Relaxed structures: La2Cu2Ga

In La2Cu2Ga, one Ga atom in 6 was replaced by Zn, Ge or In. All runs used one cell of 30 atoms, in which the atoms and the lattice relaxed.

Zn substituting for Ga in La2Cu2Ga (P4/mbm), 1 in 6, relaxed in r2SCAN:
{"group": "P4/m", "cell": {"a": 7.606, "c": 11.9}, "sites": [["Cu", "4j", 0.1159, 0.3875, 0], ["Cu", "8l", 0.1143, 0.3859, 0.3335], ["Ga", "1c", 0.5, 0.5, 0], ["Ga", "2g", 0, 0, 0.3271], ["Ga", "2h", 0.5, 0.5, 0.3346], ["La", "4k", 0.1849, 0.6878, 0.5], ["La", "8l", 0.1873, 0.6868, 0.1673], ["Zn", "1a", 0, 0, 0]]}

Zn substituting for Ga in La2Cu2Ga (P4/mbm), 1 in 6, relaxed in PBEsol:
{"group": "P4/m", "cell": {"a": 7.434, "c": 11.91}, "sites": [["Cu", "4j", 0.1198, 0.3851, 0], ["Cu", "8l", 0.1174, 0.3828, 0.3335], ["Ga", "1c", 0.5, 0.5, 0], ["Ga", "2g", 0, 0, 0.3285], ["Ga", "2h", 0.5, 0.5, 0.3345], ["La", "4k", 0.1829, 0.6848, 0.5], ["La", "8l", 0.1845, 0.6838, 0.1671], ["Zn", "1a", 0, 0, 0]]}

Ge substituting for Ga in La2Cu2Ga (P4/mbm), 1 in 6, relaxed in r2SCAN:
{"group": "P4/m", "cell": {"a": 7.616, "c": 11.835}, "sites": [["Cu", "4j", 0.1202, 0.3932, 0], ["Cu", "8l", 0.114, 0.3855, 0.3332], ["Ga", "1c", 0.5, 0.5, 0], ["Ga", "2g", 0, 0, 0.3517], ["Ga", "2h", 0.5, 0.5, 0.3265], ["Ge", "1a", 0, 0, 0], ["La", "4k", 0.1911, 0.6812, 0.5], ["La", "8l", 0.1836, 0.6899, 0.1667]]}

Ge substituting for Ga in La2Cu2Ga (P4/mbm), 1 in 6, relaxed in PBEsol:
{"group": "P4/m", "cell": {"a": 7.429, "c": 11.888}, "sites": [["Cu", "4j", 0.121, 0.3878, 0], ["Cu", "8l", 0.1173, 0.3829, 0.3331], ["Ga", "1c", 0.5, 0.5, 0], ["Ga", "2g", 0, 0, 0.3457], ["Ga", "2h", 0.5, 0.5, 0.3284], ["Ge", "1a", 0, 0, 0], ["La", "4k", 0.1883, 0.6808, 0.5], ["La", "8l", 0.1825, 0.6884, 0.1664]]}

In substituting for Ga in La2Cu2Ga (P4/mbm), 1 in 6, relaxed in r2SCAN:
{"group": "P4/m", "cell": {"a": 7.646, "c": 11.877}, "sites": [["Cu", "4j", 0.1128, 0.3848, 0], ["Cu", "8l", 0.1131, 0.3853, 0.3344], ["Ga", "1c", 0.5, 0.5, 0], ["Ga", "2g", 0, 0, 0.3288], ["Ga", "2h", 0.5, 0.5, 0.3407], ["In", "1a", 0, 0, 0], ["La", "4k", 0.1856, 0.6887, 0.5], ["La", "8l", 0.1914, 0.6808, 0.1693]]}

In substituting for Ga in La2Cu2Ga (P4/mbm), 1 in 6, relaxed in PBEsol:
{"group": "P4/m", "cell": {"a": 7.49, "c": 11.844}, "sites": [["Cu", "4j", 0.1168, 0.3833, 0], ["Cu", "8l", 0.1159, 0.3825, 0.3344], ["Ga", "1c", 0.5, 0.5, 0], ["Ga", "2g", 0, 0, 0.3291], ["Ga", "2h", 0.5, 0.5, 0.3399], ["In", "1a", 0, 0, 0], ["La", "4k", 0.1836, 0.6864, 0.5], ["La", "8l", 0.1891, 0.6788, 0.1691]]}
